Relaxed structures: CdZn4S4Se

In CdZn4S4Se, every Cd atom was replaced by Mg or Hg. Each began in the structure of CdZn4S4Se, and the atoms and the lattice relaxed within its symmetry.

CdZn4S4Se (R3m), relaxed in r2SCAN (our DFT code):
{"group": "R3m", "cell": {"a": 3.891, "c": 48.536}, "sites": [["Cd", "3a", 0, 0, 0.9962], ["S", "3a", 0, 0, 0.0873], ["S", "3a", 0, 0, 0.2142], ["S", "3a", 0, 0, 0.484], ["S", "3a", 0, 0, 0.9443], ["Se", "3a", 0, 0, 0.6886], ["Zn", "3a", 0, 0, 0.1354], ["Zn", "3a", 0, 0, 0.2623], ["Zn", "3a", 0, 0, 0.5322], ["Zn", "3a", 0, 0, 0.7389]]}

CdZn4S4Se (R3m), relaxed in PBEsol (our DFT code):
{"group": "R3m", "cell": {"a": 3.865, "c": 48.204}, "sites": [["Cd", "3a", 0, 0, 0.996], ["S", "3a", 0, 0, 0.0873], ["S", "3a", 0, 0, 0.2142], ["S", "3a", 0, 0, 0.484], ["S", "3a", 0, 0, 0.9443], ["Se", "3a", 0, 0, 0.6885], ["Zn", "3a", 0, 0, 0.1354], ["Zn", "3a", 0, 0, 0.2624], ["Zn", "3a", 0, 0, 0.5322], ["Zn", "3a", 0, 0, 0.7389]]}

CdZn4S4Se (R3m), relaxed in rev-vdW-DF2+U (VASP):
{"group": "R3m", "cell": {"a": 3.878, "c": 48.478}, "sites": [["Cd", "3a", 0, 0, 0.9958], ["S", "3a", 0, 0, 0.0876], ["S", "3a", 0, 0, 0.2141], ["S", "3a", 0, 0, 0.4841], ["S", "3a", 0, 0, 0.9438], ["Se", "3a", 0, 0, 0.689], ["Zn", "3a", 0, 0, 0.1355], ["Zn", "3a", 0, 0, 0.262], ["Zn", "3a", 0, 0, 0.5321], ["Zn", "3a", 0, 0, 0.7393]]}

CdZn4S4Se (R3m), relaxed in LDA (CP2K):
{"group": "R3m", "cell": {"a": 3.831, "c": 47.848}, "sites": [["Cd", "3a", 0, 0, 0.004], ["S", "3a", 0, 0, 0.0559], ["S", "3a", 0, 0, 0.516], ["S", "3a", 0, 0, 0.7859], ["S", "3a", 0, 0, 0.9126], ["Se", "3a", 0, 0, 0.3113], ["Zn", "3a", 0, 0, 0.2609], ["Zn", "3a", 0, 0, 0.4678], ["Zn", "3a", 0, 0, 0.7378], ["Zn", "3a", 0, 0, 0.8645]]}

MgZn4S4Se (R3m), relaxed in r2SCAN (our DFT code):
{"group": "R3m", "cell": {"a": 3.876, "c": 47.893}, "sites": [["Mg", "3a", 0, 0, 0.9974], ["S", "3a", 0, 0, 0.0862], ["S", "3a", 0, 0, 0.215], ["S", "3a", 0, 0, 0.4838], ["S", "3a", 0, 0, 0.9462], ["Se", "3a", 0, 0, 0.6862], ["Zn", "3a", 0, 0, 0.1349], ["Zn", "3a", 0, 0, 0.2637], ["Zn", "3a", 0, 0, 0.5326], ["Zn", "3a", 0, 0, 0.7373]]}

MgZn4S4Se (R3m), relaxed in PBEsol (our DFT code):
{"group": "R3m", "cell": {"a": 3.851, "c": 47.717}, "sites": [["Mg", "3a", 0, 0, 0.9972], ["S", "3a", 0, 0, 0.0864], ["S", "3a", 0, 0, 0.2148], ["S", "3a", 0, 0, 0.4838], ["S", "3a", 0, 0, 0.9458], ["Se", "3a", 0, 0, 0.6867], ["Zn", "3a", 0, 0, 0.135], ["Zn", "3a", 0, 0, 0.2634], ["Zn", "3a", 0, 0, 0.5326], ["Zn", "3a", 0, 0, 0.7376]]}

MgZn4S4Se (R3m), relaxed in rev-vdW-DF2+U (VASP):
{"group": "R3m", "cell": {"a": 3.863, "c": 47.816}, "sites": [["Mg", "3a", 0, 0, 0.0028], ["S", "3a", 0, 0, 0.0541], ["S", "3a", 0, 0, 0.5161], ["S", "3a", 0, 0, 0.7851], ["S", "3a", 0, 0, 0.9136], ["Se", "3a", 0, 0, 0.3135], ["Zn", "3a", 0, 0, 0.2624], ["Zn", "3a", 0, 0, 0.4674], ["Zn", "3a", 0, 0, 0.7366], ["Zn", "3a", 0, 0, 0.865]]}

MgZn4S4Se (R3m), relaxed in LDA (CP2K):
{"group": "R3m", "cell": {"a": 3.82, "c": 47.351}, "sites": [["Mg", "3a", 0, 0, 0.9971], ["S", "3a", 0, 0, 0.0865], ["S", "3a", 0, 0, 0.2147], ["S", "3a", 0, 0, 0.4839], ["S", "3a", 0, 0, 0.9454], ["Se", "3a", 0, 0, 0.6868], ["Zn", "3a", 0, 0, 0.1351], ["Zn", "3a", 0, 0, 0.2633], ["Zn", "3a", 0, 0, 0.5326], ["Zn", "3a", 0, 0, 0.7379]]}

HgZn4S4Se (R3m), relaxed in r2SCAN (our DFT code):
{"group": "R3m", "cell": {"a": 3.89, "c": 48.738}, "sites": [["Hg", "3a", 0, 0, 0.0049], ["S", "3a", 0, 0, 0.0562], ["S", "3a", 0, 0, 0.5158], ["S", "3a", 0, 0, 0.7858], ["S", "3a", 0, 0, 0.9122], ["Se", "3a", 0, 0, 0.3108], ["Zn", "3a", 0, 0, 0.2607], ["Zn", "3a", 0, 0, 0.4679], ["Zn", "3a", 0, 0, 0.7379], ["Zn", "3a", 0, 0, 0.8644]]}

HgZn4S4Se (R3m), relaxed in PBEsol (our DFT code):
{"group": "R3m", "cell": {"a": 3.865, "c": 48.402}, "sites": [["Hg", "3a", 0, 0, 0.9951], ["S", "3a", 0, 0, 0.0877], ["S", "3a", 0, 0, 0.2142], ["S", "3a", 0, 0, 0.4842], ["S", "3a", 0, 0, 0.9438], ["Se", "3a", 0, 0, 0.6891], ["Zn", "3a", 0, 0, 0.1356], ["Zn", "3a", 0, 0, 0.2621], ["Zn", "3a", 0, 0, 0.5322], ["Zn", "3a", 0, 0, 0.7393]]}

MgZn4S4Se (R3m), held on the lattice of CdZn4S4Se, relaxed in r2SCAN (our DFT code):
{"group": "R3m", "cell": {"a": 3.891, "c": 48.537}, "sites": [["Mg", "3a", 0, 0, 0.9974], ["S", "3a", 0, 0, 0.0863], ["S", "3a", 0, 0, 0.2151], ["S", "3a", 0, 0, 0.4839], ["S", "3a", 0, 0, 0.9463], ["Se", "3a", 0, 0, 0.6863], ["Zn", "3a", 0, 0, 0.1348], ["Zn", "3a", 0, 0, 0.2635], ["Zn", "3a", 0, 0, 0.5325], ["Zn", "3a", 0, 0, 0.7372]]}

MgZn4S4Se (R3m), held on the lattice of CdZn4S4Se, relaxed in PBEsol (our DFT code):
{"group": "R3m", "cell": {"a": 3.865, "c": 48.204}, "sites": [["Mg", "3a", 0, 0, 0.9972], ["S", "3a", 0, 0, 0.0864], ["S", "3a", 0, 0, 0.2149], ["S", "3a", 0, 0, 0.4839], ["S", "3a", 0, 0, 0.9459], ["Se", "3a", 0, 0, 0.6867], ["Zn", "3a", 0, 0, 0.1349], ["Zn", "3a", 0, 0, 0.2633], ["Zn", "3a", 0, 0, 0.5325], ["Zn", "3a", 0, 0, 0.7375]]}
